Relaxed structures: Nb4N3

In Nb4N3, one Nb atom in 20 (5-fold site) was replaced by Ta or W. All runs used one cell of 35 atoms, in which the atoms and the lattice relaxed.

Ta substituting for Nb (5-fold site) in Nb4N3 (I4/mmm), 1 in 20, relaxed in r2SCAN:
{"group": "I4", "cell": {"a": 9.823, "c": 8.621}, "sites": [["N", "2a", 0, 0, 0.0037], ["N", "4b", 0, 0.5, 0.2491], ["N", "8c", 0.0986, 0.1976, 0.2492], ["N", "8c", 0.0991, 0.1999, 0.7492], ["N", "8c", 0.1001, 0.6999, 0.5005], ["Nb", "2a", 0, 0, 0.7442], ["Nb", "4b", 0, 0.5, 0.4992], ["Nb", "8c", 0.0996, 0.1996, 0.4998], ["Nb", "8c", 0.1003, 0.2003, 0.9992], ["Nb", "8c", 0.1007, 0.6986, 0.2415], ["Nb", "8c", 0.1012, 0.6992, 0.7596], ["Ta", "2a", 0, 0, 0.2597]]}

Ta substituting for Nb (5-fold site) in Nb4N3 (I4/mmm), 1 in 20, relaxed in PBEsol:
{"group": "I4", "cell": {"a": 9.749, "c": 8.589}, "sites": [["N", "2a", 0, 0, 0.003], ["N", "4b", 0, 0.5, 0.2495], ["N", "8c", 0.099, 0.1983, 0.2495], ["N", "8c", 0.0992, 0.2, 0.7496], ["N", "8c", 0.1, 0.6999, 0.5001], ["Nb", "2a", 0, 0, 0.7498], ["Nb", "4b", 0, 0.5, 0.4995], ["Nb", "8c", 0.0996, 0.1995, 0.5001], ["Nb", "8c", 0.1003, 0.2003, 0.9994], ["Nb", "8c", 0.1005, 0.699, 0.2473], ["Nb", "8c", 0.1011, 0.6994, 0.7529], ["Ta", "2a", 0, 0, 0.2535]]}

W substituting for Nb (5-fold site) in Nb4N3 (I4/mmm), 1 in 20, relaxed in r2SCAN:
{"group": "I4", "cell": {"a": 9.801, "c": 8.631}, "sites": [["N", "2a", 0, 0, 0.009], ["N", "4b", 0, 0.5, 0.2473], ["N", "8c", 0.0992, 0.1965, 0.2452], ["N", "8c", 0.1, 0.7003, 0.5037], ["N", "8c", 0.1002, 0.2008, 0.7455], ["Nb", "2a", 0, 0, 0.7463], ["Nb", "4b", 0, 0.5, 0.4981], ["Nb", "8c", 0.0982, 0.1971, 0.4963], ["Nb", "8c", 0.0986, 0.7006, 0.2453], ["Nb", "8c", 0.0995, 0.2004, 0.9962], ["Nb", "8c", 0.0998, 0.6997, 0.7634], ["W", "2a", 0, 0, 0.2713]]}

W substituting for Nb (5-fold site) in Nb4N3 (I4/mmm), 1 in 20, relaxed in PBEsol:
{"group": "I4", "cell": {"a": 9.732, "c": 8.584}, "sites": [["N", "2a", 0, 0, 0.0086], ["N", "4b", 0, 0.5, 0.2485], ["N", "8c", 0.0989, 0.1969, 0.2468], ["N", "8c", 0.0998, 0.2006, 0.7471], ["N", "8c", 0.1001, 0.7003, 0.5019], ["Nb", "2a", 0, 0, 0.751], ["Nb", "4b", 0, 0.5, 0.4988], ["Nb", "8c", 0.0983, 0.1974, 0.4974], ["Nb", "8c", 0.0993, 0.7001, 0.2491], ["Nb", "8c", 0.0997, 0.2, 0.9973], ["Nb", "8c", 0.1002, 0.6995, 0.7555], ["W", "2a", 0, 0, 0.2652]]}
